Relaxed structures: GeGaAsS

In GeGaAsS, every S atom was replaced by Se or Te. Each began in the structure of GeGaAsS, and the atoms and the lattice relaxed within its symmetry.

GeGaAsS (P3m1), relaxed in rev-vdW-DF2 (Quantum ESPRESSO):
{"group": "P3m1", "cell": {"a": 3.745, "c": 7.643}, "sites": [["As", "1c", "2/3", "1/3", 0.4558], ["Ga", "1b", "1/3", "2/3", 0.9843], ["Ge", "1b", "1/3", "2/3", 0.304], ["S", "1a", 0, 0, 0.8518]]}

GeGaAsS (P3m1), relaxed in LDA (SIESTA):
{"group": "P3m1", "cell": {"a": 3.716, "c": 7.366}, "sites": [["As", "1c", "2/3", "1/3", 0.4656], ["Ga", "1b", "1/3", "2/3", 0.9796], ["Ge", "1b", "1/3", "2/3", 0.3081], ["S", "1a", 0, 0, 0.8426]]}

GeGaAsSe (P3m1), relaxed in rev-vdW-DF2 (Quantum ESPRESSO):
{"group": "P3m1", "cell": {"a": 3.83, "c": 7.736}, "sites": [["As", "1c", "2/3", "1/3", 0.4538], ["Ga", "1b", "1/3", "2/3", 0.9914], ["Ge", "1b", "1/3", "2/3", 0.3074], ["Se", "1a", 0, 0, 0.8434]]}

GeGaAsSe (P3m1), relaxed in LDA (SIESTA):
{"group": "P3m1", "cell": {"a": 3.807, "c": 7.458}, "sites": [["As", "1c", "2/3", "1/3", 0.4623], ["Ga", "1b", "1/3", "2/3", 0.9873], ["Ge", "1b", "1/3", "2/3", 0.3114], ["Se", "1a", 0, 0, 0.835]]}

GeGaAsTe (P3m1), relaxed in rev-vdW-DF2 (Quantum ESPRESSO):
{"group": "P3m1", "cell": {"a": 4.003, "c": 7.662}, "sites": [["As", "1c", "2/3", "1/3", 0.4561], ["Ga", "1b", "1/3", "2/3", 0.9969], ["Ge", "1b", "1/3", "2/3", 0.3169], ["Te", "1a", 0, 0, 0.826]]}

GeGaAsTe (P3m1), relaxed in LDA (SIESTA) (doubtful: it relaxed to a cell whose proportions differ from the given one's by over 8%):
{"group": "P3m1", "cell": {"a": 3.982, "c": 7.405}, "sites": [["As", "1c", "2/3", "1/3", 0.4626], ["Ga", "1b", "1/3", "2/3", 0.9934], ["Ge", "1b", "1/3", "2/3", 0.3203], ["Te", "1a", 0, 0, 0.8196]]}

GeGaAsSe (P3m1), held on the lattice of GeGaAsS, relaxed in r2SCAN+D3(BJ) (VASP):
{"group": "P3m1", "cell": {"a": 3.699, "c": 7.753}, "sites": [["As", "1c", "2/3", "1/3", 0.4518], ["Ga", "1b", "1/3", "2/3", 0.9943], ["Ge", "1b", "1/3", "2/3", 0.3049], ["Se", "1a", 0, 0, 0.8448]]}

GeGaAsSe (P3m1), held on the lattice of GeGaAsS, relaxed in rev-vdW-DF2 (Quantum ESPRESSO):
{"group": "P3m1", "cell": {"a": 3.745, "c": 7.643}, "sites": [["As", "1c", "2/3", "1/3", 0.4597], ["Ga", "1b", "1/3", "2/3", 0.9908], ["Ge", "1b", "1/3", "2/3", 0.3085], ["Se", "1a", 0, 0, 0.8369]]}

GeGaAsSe (P3m1), held on the lattice of GeGaAsS, relaxed in LDA (SIESTA):
{"group": "P3m1", "cell": {"a": 3.716, "c": 7.367}, "sites": [["As", "1c", "2/3", "1/3", 0.4683], ["Ga", "1b", "1/3", "2/3", 0.987], ["Ge", "1b", "1/3", "2/3", 0.3123], ["Se", "1a", 0, 0, 0.8284]]}
